Relaxed structures: Cd2ZnTe3

Films of Cd2ZnTe3 with (100) faces were cut to different thicknesses. Each has the bulk's composition, and bare surfaces. Indices refer to the conventional cell of the ordered crystal (C2). On the cubic axes of the simpler crystal in which Zn and Cd aren't told apart, (100) is of the type {110}. The in-plane lattice was held at the bulk's, and all atoms relaxed.

Cd2ZnTe3 (C2), relaxed in HSE06:
{"group": "C2", "cell": {"a": 14.377, "b": 6.415, "c": 9.089, "beta": 108.58}, "sites": [["Cd", "2a", 0, 0.3344, 0], ["Cd", "2b", 0, 0.3335, 0.5], ["Cd", "4c", 0.1667, 0.8332, 0.8297], ["Te", "4c", 0.008, 0.071, 0.2548], ["Te", "4c", 0.1678, 0.598, 0.0941], ["Te", "4c", 0.1725, 0.5811, 0.5764], ["Zn", "4c", 0.1693, 0.8328, 0.3387]]}

Cd2ZnTe3 (C2), relaxed in PBEsol:
{"group": "C2", "cell": {"a": 14.209, "b": 6.336, "c": 8.984, "beta": 108.61}, "sites": [["Cd", "2a", 0, 0.3348, 0], ["Cd", "2b", 0, 0.3336, 0.5], ["Cd", "4c", 0.1667, 0.8328, 0.8294], ["Te", "4c", 0.0084, 0.0703, 0.2549], ["Te", "4c", 0.1679, 0.5989, 0.0948], ["Te", "4c", 0.1728, 0.5809, 0.576], ["Zn", "4c", 0.1694, 0.8329, 0.3391]]}

Cd2ZnTe3 (C2), relaxed in r2SCAN+D4:
{"group": "C2", "cell": {"a": 14.289, "b": 6.37, "c": 9.032, "beta": 108.64}, "sites": [["Cd", "2a", 0, 0.3348, 0], ["Cd", "2b", 0, 0.3338, 0.5], ["Cd", "4c", 0.1667, 0.8327, 0.8293], ["Te", "4c", 0.0087, 0.0699, 0.2552], ["Te", "4c", 0.168, 0.5994, 0.0952], ["Te", "4c", 0.173, 0.5808, 0.5758], ["Zn", "4c", 0.1695, 0.8329, 0.3393]]}

The (100) surface of Cd2ZnTe3 (C2), 6.7 Å film, relaxed in HSE06:
12
Lattice="6.4146 0 0 0 9.0896 0 0 0 17.654" pbc="T T F"
Te 0.595 2.364 6.349
Te 0.595 6.683 6.349
Zn 1.877 4.523 7.046
Cd 1.868 9.068 6.974
Te 3.878 4.523 8.741
Cd 5.619 2.251 8.827
Cd 5.619 6.796 8.827
Te 3.878 9.068 8.913
Zn 1.877 9.068 10.608
Cd 1.868 4.523 10.68
Te 0.595 2.138 11.306
Te 0.595 6.909 11.306

The (100) surface of Cd2ZnTe3 (C2), 6.7 Å film, relaxed in PBEsol:
12
Lattice="6.3358 0 0 0 8.984 0 0 0 17.654" pbc="T T F"
Te 0.581 2.343 6.358
Te 0.581 6.598 6.358
Cd 1.824 8.963 7.034
Zn 1.845 4.471 7.094
Te 3.85 4.471 8.734
Cd 5.576 2.225 8.827
Cd 5.576 6.717 8.827
Te 3.85 8.963 8.92
Cd 1.824 4.471 10.62
Zn 1.845 8.963 10.56
Te 0.581 2.106 11.296
Te 0.581 6.836 11.296

The (100) surface of Cd2ZnTe3 (C2), 6.7 Å film, relaxed in r2SCAN:
12
Lattice="6.3982 0 0 0 9.0712 0 0 0 17.654" pbc="T T F"
Te 0.597 2.366 6.343
Te 0.597 6.663 6.343
Cd 1.851 9.05 7.005
Zn 1.859 4.514 7.066
Te 3.872 4.514 8.724
Cd 5.62 2.246 8.827
Cd 5.62 6.782 8.827
Te 3.872 9.05 8.93
Cd 1.851 4.514 10.649
Zn 1.859 9.05 10.588
Te 0.597 2.127 11.311
Te 0.597 6.901 11.311

The (100) surface of Cd2ZnTe3 (C2), 6.7 Å film, relaxed in r2SCAN+D4:
12
Lattice="6.37 0 0 0 9.0322 0 0 0 17.654" pbc="T T F"
Te 0.587 2.353 6.338
Te 0.587 6.636 6.338
Cd 1.849 9.011 7.007
Zn 1.85 4.495 7.062
Te 3.856 4.495 8.718
Cd 5.603 2.237 8.827
Cd 5.603 6.753 8.827
Te 3.856 9.011 8.936
Cd 1.849 4.495 10.647
Zn 1.85 9.011 10.592
Te 0.587 2.12 11.316
Te 0.587 6.869 11.316

The (100) surface of Cd2ZnTe3 (C2), 13.5 Å film, relaxed in HSE06:
24
Lattice="6.4146 0 0 0 9.0896 0 0 0 24.3879" pbc="T T F"
Te 0.559 2.358 6.278
Te 0.547 6.689 6.266
Cd 1.771 9.062 7.031
Zn 1.771 4.529 7.072
Cd 5.462 2.251 8.647
Cd 5.468 6.8 8.653
Te 3.764 4.523 8.755
Te 3.782 9.074 8.947
Te 0.713 6.883 11.007
Zn 2.223 0.014 11.148
Te 0.587 2.151 11.084
Cd 2.219 4.475 11.145
Zn 5.43 2.194 13.24
Cd 5.426 6.823 13.243
Te 3.794 0.057 13.303
Te 3.92 4.415 13.38
Te 0.575 2.224 15.441
Te 0.557 6.775 15.633
Cd 2.26 4.498 15.735
Cd 2.255 9.046 15.741
Zn 4.978 6.768 17.316
Cd 4.978 2.235 17.357
Te 3.754 4.609 18.122
Te 3.767 8.939 18.11

The (100) surface of Cd2ZnTe3 (C2), 13.5 Å film, relaxed in PBEsol:
24
Lattice="6.3358 0 0 0 8.984 0 0 0 24.3879" pbc="T T F"
Te 0.55 2.339 6.323
Te 0.53 6.604 6.315
Cd 1.723 8.956 7.124
Zn 1.736 4.479 7.157
Cd 5.407 2.226 8.679
Cd 5.413 6.724 8.697
Te 3.724 4.472 8.8
Te 3.741 8.971 8.999
Te 0.717 6.809 11.02
Te 0.579 2.12 11.094
Zn 2.2 0.019 11.164
Cd 2.192 4.418 11.162
Zn 5.368 2.163 13.224
Cd 5.36 6.748 13.226
Te 3.747 0.062 13.294
Te 3.885 4.357 13.368
Te 0.573 2.196 15.389
Te 0.556 6.694 15.588
Cd 2.245 4.443 15.691
Cd 2.239 8.94 15.708
Zn 4.904 6.687 17.231
Cd 4.891 2.21 17.264
Te 3.697 4.562 18.073
Te 3.717 8.828 18.065

The (100) surface of Cd2ZnTe3 (C2), 13.5 Å film, relaxed in r2SCAN:
24
Lattice="6.3982 0 0 0 9.0712 0 0 0 24.3879" pbc="T T F"
Te 0.562 2.363 6.278
Te 0.544 6.669 6.27
Zn 1.75 4.523 7.097
Cd 1.748 9.044 7.066
Cd 5.456 2.251 8.649
Cd 5.461 6.787 8.664
Te 3.749 4.516 8.753
Te 3.773 9.059 8.966
Te 0.725 6.877 11.013
Te 0.585 2.14 11.091
Cd 2.215 4.461 11.148
Zn 2.221 0.02 11.152
Zn 5.42 2.183 13.236
Cd 5.414 6.814 13.24
Te 3.784 0.064 13.297
Te 3.924 4.397 13.375
Te 0.574 2.216 15.422
Te 0.55 6.759 15.635
Cd 2.262 4.488 15.724
Cd 2.257 9.024 15.739
Cd 4.947 2.23 17.322
Zn 4.949 6.752 17.291
Te 3.744 4.606 18.118
Te 3.762 8.912 18.11

The (100) surface of Cd2ZnTe3 (C2), 13.5 Å film, relaxed in r2SCAN+D4:
24
Lattice="6.37 0 0 0 9.0322 0 0 0 24.3879" pbc="T T F"
Te 0.558 2.35 6.283
Te 0.536 6.64 6.277
Zn 1.742 4.503 7.111
Cd 1.743 9.003 7.085
Cd 5.436 2.241 8.654
Cd 5.441 6.756 8.675
Te 3.732 4.495 8.769
Te 3.759 9.02 8.983
Te 0.724 6.848 11.015
Te 0.579 2.13 11.091
Zn 2.211 0.022 11.159
Cd 2.204 4.439 11.157
Zn 5.396 2.172 13.229
Cd 5.389 6.787 13.23
Te 3.764 0.064 13.297
Te 3.909 4.379 13.373
Te 0.574 2.206 15.405
Te 0.547 6.731 15.619
Cd 2.256 4.47 15.713
Cd 2.251 8.985 15.733
Cd 4.928 2.223 17.303
Zn 4.927 6.724 17.277
Te 3.721 4.586 18.111
Te 3.743 8.876 18.105

The (100) surface of Cd2ZnTe3 (C2), 20.2 Å film, relaxed in HSE06:
36
Lattice="6.4146 0 0 0 9.0896 0 0 0 31.1219" pbc="T T F"
Te 0.521 2.359 6.244
Te 0.509 6.691 6.234
Zn 1.739 4.53 7.021
Cd 1.741 9.064 6.981
Cd 5.44 2.251 8.626
Cd 5.446 6.803 8.634
Te 3.74 4.525 8.693
Te 3.753 9.075 8.894
Te 0.677 6.885 10.996
Zn 2.192 0.012 11.085
Te 0.559 2.152 11.066
Cd 2.187 4.479 11.067
Te 3.788 0.056 13.223
Zn 5.407 2.199 13.242
Te 3.903 4.417 13.29
Cd 5.41 6.819 13.267
Te 0.508 2.223 15.455
Cd 2.197 4.502 15.561
Cd 2.189 9.047 15.561
Te 0.508 6.781 15.667
Te 3.903 4.587 17.831
Cd 5.41 2.185 17.855
Zn 5.407 6.805 17.88
Te 3.788 8.948 17.899
Zn 2.192 8.991 20.037
Te 0.677 2.119 20.125
Cd 2.187 4.524 20.055
Te 0.559 6.852 20.056
Te 3.753 9.019 22.228
Te 3.74 4.479 22.429
Cd 5.446 2.201 22.488
Cd 5.44 6.753 22.496
Zn 1.739 4.473 24.101
Cd 1.741 9.029 24.141
Te 0.509 2.313 24.888
Te 0.521 6.645 24.878

The (100) surface of Cd2ZnTe3 (C2), 20.2 Å film, relaxed in PBEsol:
36
Lattice="6.3358 0 0 0 8.984 0 0 0 31.1219" pbc="T T F"
Te 0.508 2.34 6.33
Te 0.489 6.606 6.325
Zn 1.704 4.48 7.145
Cd 1.692 8.958 7.111
Cd 5.385 2.225 8.703
Cd 5.391 6.727 8.721
Te 3.702 4.474 8.774
Te 3.711 8.971 8.982
Zn 2.17 0.018 11.138
Te 0.552 2.122 11.12
Cd 2.161 4.423 11.118
Te 0.681 6.812 11.052
Te 3.743 0.06 13.248
Zn 5.342 2.17 13.267
Te 3.863 4.361 13.317
Cd 5.345 6.742 13.292
Te 0.499 2.197 15.451
Cd 2.173 4.45 15.561
Cd 2.164 8.942 15.561
Te 0.499 6.702 15.671
Cd 5.345 2.157 17.829
Te 3.863 4.538 17.805
Zn 5.342 6.729 17.855
Te 3.743 8.839 17.874
Cd 2.161 4.476 20.004
Te 0.552 6.777 20.002
Zn 2.17 8.881 19.984
Te 0.681 2.087 20.07
Te 3.711 8.912 22.139
Te 3.702 4.425 22.348
Cd 5.391 2.172 22.401
Cd 5.385 6.674 22.419
Zn 1.704 4.419 23.977
Cd 1.692 8.925 24.011
Te 0.489 2.293 24.797
Te 0.508 6.559 24.792

The (100) surface of Cd2ZnTe3 (C2), 20.2 Å film, relaxed in r2SCAN:
36
Lattice="6.3982 0 0 0 9.0712 0 0 0 31.1219" pbc="T T F"
Te 0.505 6.671 6.245
Te 0.522 2.363 6.253
Cd 1.717 9.046 7.022
Zn 1.717 4.523 7.054
Cd 5.434 2.249 8.639
Te 3.725 4.517 8.696
Cd 5.439 6.79 8.654
Te 3.743 9.059 8.919
Te 0.689 6.88 11.011
Zn 2.19 0.019 11.096
Te 0.558 2.142 11.081
Cd 2.183 4.467 11.074
Te 3.778 0.063 13.223
Zn 5.394 2.191 13.244
Te 3.903 4.401 13.293
Cd 5.397 6.809 13.272
Te 0.502 2.218 15.446
Cd 2.194 4.493 15.561
Cd 2.185 9.028 15.561
Te 0.502 6.768 15.676
Cd 5.397 2.177 17.85
Te 3.903 4.584 17.829
Zn 5.394 6.795 17.878
Te 3.778 8.923 17.899
Cd 2.183 4.518 20.048
Te 0.558 6.844 20.041
Zn 2.19 8.967 20.026
Te 0.689 2.105 20.111
Te 3.743 8.997 22.202
Te 3.725 4.469 22.426
Cd 5.439 2.196 22.468
Cd 5.434 6.736 22.483
Zn 1.717 4.462 24.068
Cd 1.717 9.011 24.099
Te 0.505 2.315 24.876
Te 0.522 6.623 24.869

The (100) surface of Cd2ZnTe3 (C2), 20.2 Å film, relaxed in r2SCAN+D4:
36
Lattice="6.37 0 0 0 9.0322 0 0 0 31.1219" pbc="T T F"
Te 0.515 2.351 6.272
Te 0.495 6.642 6.268
Zn 1.709 4.503 7.081
Cd 1.712 9.005 7.053
Cd 5.415 2.24 8.66
Te 3.708 4.497 8.724
Cd 5.42 6.76 8.68
Te 3.728 9.02 8.948
Te 0.687 6.85 11.029
Zn 2.181 0.02 11.114
Te 0.553 2.132 11.098
Cd 2.173 4.446 11.095
Te 3.761 0.063 13.232
Zn 5.371 2.18 13.253
Te 3.887 4.381 13.303
Cd 5.373 6.78 13.281
Te 0.499 2.208 15.446
Cd 2.185 4.473 15.561
Cd 2.176 8.99 15.561
Te 0.499 6.739 15.676
Cd 5.373 2.167 17.841
Te 3.887 4.566 17.819
Zn 5.371 6.767 17.869
Te 3.761 8.884 17.89
Cd 2.173 4.501 20.027
Te 0.553 6.815 20.024
Zn 2.181 8.927 20.007
Te 0.687 2.097 20.093
Te 3.728 8.959 22.173
Cd 5.42 2.187 22.441
Te 3.708 4.45 22.398
Cd 5.415 6.706 22.462
Zn 1.709 4.443 24.041
Cd 1.712 8.974 24.069
Te 0.515 6.596 24.85
Te 0.495 2.305 24.854
